Computed properties of NbWSi4 (P21/m)

The starting structure is that of WSi2 (I4/mmm), with 1/2 of the W replaced by Nb in one ordered arrangement.

The geometry is from PBEsol (VASP, 450 eV cutoff) under symmetry constraints. Values from the machine-learned potential PET-MAD-S 1.6 follow a separate relaxation.

Computing times, on virtual CPUs of a shared server
Method | k-points | One run
PBEsol (VASP) | 7×7×4 | 4.2 min on 1 CPU
PET-MAD-S 1.6 | n/a | under 1 s on 1 CPU
One run is the wall time to compute the 12-atom cell from scratch, at fixed geometry with those k-points, plus any analysis of its bands, orbitals and charges, which differs between methods.

The density of states is a broadened average over interpolated bands, and can be 20% or more from the value at the Fermi level itself.

The crystal is monoclinic, P21/m (No. 11), with a = 4.598 Å, b = 4.569 Å, c = 7.932 Å, β = 90.5°. Its sites are Si 2e (0.125, 1/4, 0.293), 2e (0.627, 1/4, 0.459), 2e (0.374, 3/4, 0.209), 2e (0.123, 1/4, 0.957); Nb 2e (0.624, 1/4, 0.126); W 2e (0.127, 1/4, 0.624).

Property | PBEsol | PET-MAD-S 1.6
Formation energy (eV/atom) | −0.513 | −0.377
Volume per atom (Å³) | 13.89 | 13.89
Bulk modulus (GPa) | n/a | 176
Density of states within 0.4 eV of E_F (states/eV per atom) | 0.26 | n/a

It has no band gap in PBEsol, and the states at the Fermi level are mainly Nb d and W d.

At 0 K, PET-MAD-S 1.6 finds no imaginary vibration in a supercell of 48 atoms.